Tetragonal YZnGa2 from first principles

The starting structure is a calculated one from the Alexandria database (agm001232449).

The geometry is from r2SCAN (our DFT code, 500 eV cutoff) under symmetry constraints. Values from the hybrid HSE06 (our DFT code) follow a separate relaxation.

Computing times, on virtual CPUs of a shared Intel Xeon server
Method | k-points | One run
r2SCAN (our DFT code) | 9×9×9 | 52 s on 1 CPU
r2SCAN (VASP) | 9×9×9 | not given
r2SCAN+SOC (our DFT code) | 9×9×9 | 8.1 min on 4 CPUs
HSE06 (our DFT code) | 7×7×7 | 77 s on 2 CPUs
One run is the wall time to compute the 4-atom cell from scratch, at fixed geometry with those k-points, plus any analysis of its bands, orbitals and charges, which differs between methods.

The plasma energy is the unscreened one, from the bands' slopes on the Fermi surface, which was sampled on a fine grid of its own, and not on the k-mesh. It is not the plasmon's energy, which is shifted by transitions between bands. Among metals that have been measured, Drude fits to optical data mostly come within 10% of such values for simple and noble metals. They are up to about 40% lower for transition metals and their compounds, and lower still for strongly correlated ones. The mean over directions is a root mean square. The product ρλ of resistivity and mean free path follows from the Fermi surface alone, which was sampled on a fine grid of its own, and not on the k-mesh. It assumes one mean free path λ for all electrons, and gives neither ρ nor λ by itself. The smaller it is, the less resistivity a thin film's or wire's surfaces add. As a guide to real films it is rough: among metals that have been measured, fits to resistivity against thickness match it for some, and are larger for most, at times tenfold. The mean over directions is a harmonic one. HSE06 tends to make a metal's bands too wide and its moments too large, so a GGA is often nearer to measurement.

The crystal is tetragonal (P4/mmm). Its primitive cell in POSCAR format:
YZnGa2
1.0
4.2427 0 0
0 4.2427 0
0 0 4.1749
Zn Ga Y
1 2 1
Direct
0.5 0.5 0
0 0.5 0.5
0.5 0 0.5
0 0 0

Method | Formation energy (eV/atom) | Volume per atom (Å³) | Drude plasma energy (mean over directions), in eV | Resistivity times mean free path, ρλ (mean over directions), in 10⁻¹⁶ Ω m²
r2SCAN | −0.495 | 18.79 | 5.81 | 14.5
HSE06 | −0.513 | 19.04 | n/a | n/a

It has no band gap in r2SCAN, and the states at the Fermi level are mainly Y d and Ga p. It has none in HSE06 either. mBEEF in the program VASP has no result, as its relaxation didn't settle in 14 steps.

At 0 K, PBEsol in our DFT code finds an imaginary vibration in a supercell of 864 atoms, which may only come from too few k-points, though local-orbital PBEsol in the program SIESTA finds no imaginary vibration at the zone centre.